Relaxed structures: Pb2Cd2STe3

In Pb2Cd2STe3, every Cd atom was replaced by Mn, Zn or Hg. Each began in the structure of Pb2Cd2STe3, and the atoms and the lattice relaxed within its symmetry.

Pb2Cd2STe3 (C2/m), unstable to distortion according to a learned potential, relaxed in PBEsol (GPAW):
{"group": "C2/m", "cell": {"a": 14.219, "b": 4.32, "c": 7.41, "beta": 101.24}, "sites": [["Cd", "4i", 0.1094, 0, 0.3926], ["Pb", "4i", 0.1295, 0.5, 0.8574], ["S", "2d", 0, 0.5, 0.5], ["Te", "2a", 0, 0, 0], ["Te", "4i", 0.2383, 0.5, 0.2752]]}

Pb2Mn2STe3 (C2/m), spin-polarized, not the ground state, unstable to distortion according to a learned potential, relaxed in PBEsol (GPAW):
{"group": "C2/m", "cell": {"a": 13.814, "b": 4.147, "c": 7.346, "beta": 101.7}, "sites": [["Mn", "4i", 0.1021, 0, 0.3957], ["Pb", "4i", 0.1363, 0.5, 0.8612], ["S", "2d", 0, 0.5, 0.5], ["Te", "2a", 0, 0, 0], ["Te", "4i", 0.2307, 0.5, 0.2946]]}

Pb2Zn2STe3 (C2/m), unstable to distortion according to a learned potential, relaxed in PBEsol (GPAW):
{"group": "C2/m", "cell": {"a": 17.433, "b": 4.247, "c": 6.649, "beta": 109.32}, "sites": [["Pb", "4i", 0.1338, 0.5, 0.9005], ["S", "2d", 0, 0.5, 0.5], ["Te", "2a", 0, 0, 0], ["Te", "4i", 0.2068, 0, 0.6751], ["Zn", "4i", 0.0618, 0, 0.4132]]}

Pb2Hg2STe3 (C2/m), unstable to distortion according to a learned potential, relaxed in PBEsol (GPAW):
{"group": "C2/m", "cell": {"a": 14.392, "b": 4.36, "c": 7.376, "beta": 102.37}, "sites": [["Hg", "4i", 0.1083, 0, 0.3897], ["Pb", "4i", 0.1283, 0.5, 0.8545], ["S", "2d", 0, 0.5, 0.5], ["Te", "2a", 0, 0, 0], ["Te", "4i", 0.2437, 0.5, 0.2708]]}

Pb2Mn2STe3 (C2/m), held on the lattice of Pb2Cd2STe3, spin-polarized, relaxed in r2SCAN (VASP):
{"group": "C2/m", "cell": {"a": 14.448, "b": 4.401, "c": 7.538, "beta": 101.55}, "sites": [["Mn", "4i", 0.1118, 0, 0.3889], ["Pb", "4i", 0.1295, 0.5, 0.8555], ["S", "2d", 0, 0.5, 0.5], ["Te", "2a", 0, 0, 0], ["Te", "4i", 0.2377, 0.5, 0.2857]]}

Pb2Mn2STe3 (C2/m), held on the lattice of Pb2Cd2STe3, spin-polarized, relaxed in PBEsol (GPAW):
{"group": "C2/m", "cell": {"a": 14.218, "b": 4.32, "c": 7.41, "beta": 101.24}, "sites": [["Mn", "4i", 0.1085, 0, 0.3915], ["Pb", "4i", 0.1321, 0.5, 0.8576], ["S", "2d", 0, 0.5, 0.5], ["Te", "2a", 0, 0, 0], ["Te", "4i", 0.2345, 0.5, 0.291]]}
